Trigonal NaSrRhF6 from first principles

The starting structure is a calculated one from the Alexandria database (agm005087953).

Our DFT code relaxed the cell in r2SCAN, with our DFT code's soft PAW datasets, plane waves to 500 eV, Gaussian smearing of 0.02 eV. A copy was also relaxed with PBEsol (our DFT code) and the machine-learned potential SevenNet-l3i5.

Computing times, on virtual CPUs of a shared AMD EPYC server
Method | k-points | One run
r2SCAN (our DFT code) | 5×5×5 | 35 s on 1 CPU
PBEsol (our DFT code) | 5×5×5 | 22 s on 1 CPU
r2SCAN+rVV10 (our DFT code) | 5×5×5 | 46 s on 1 CPU
HSE06 (our DFT code) | 3×3×3 | 43 s on 1 CPU
ωB97X (VASP) | 3×3×3 | not given
HSE06 (VASP) | 3×3×3 | not given
SevenNet-l3i5 | n/a | under 1 s on 1 CPU
PBEsol+DMFT (w2dynamics) | 6×8×8 | not given
One run is the wall time to compute the 9-atom cell from scratch, at fixed geometry with those k-points, plus any analysis of its bands, orbitals and charges, which differs between methods. Semilocal runs correct the energies, forces and stresses of HSE06 (our DFT code) for a coarse k-mesh, and a single run's time leaves them out. DMFT's k-points and times are for primitive cells, which can have fewer atoms, and one run covers its bands and all the iterations of its loop.

Method | Formation energy (eV/atom) | Bulk modulus (GPa) | Shear modulus (GPa)
r2SCAN | −2.906 | n/a | n/a
PBEsol | −2.626 | 58 | 21
SevenNet-l3i5 | −2.684 | 54 | 21

TASK in the program GPAW has no result, as it didn't converge within the allowed steps.

At 0 K, PBEsol finds no imaginary vibration at the zone centre.

The crystal is trigonal (P312). Its primitive cell in extended XYZ format, in Å:
9
Lattice="5.5079 0 0 -2.754 4.77 0 0 0 5.1627" pbc="T T T"
F 1.927 0.185 4.028
F 4.384 1.576 4.028
F 1.951 3.009 4.028
F 3.557 3.009 1.135
F 3.581 0.185 1.135
F 1.124 1.576 1.135
Na 0 0 0
Sr 0 3.18 2.581
Rh 2.754 1.59 0

Na has 6 F at 2.24 Å; Sr has 6 F at 2.43 Å; Rh has 6 F at 1.99 Å.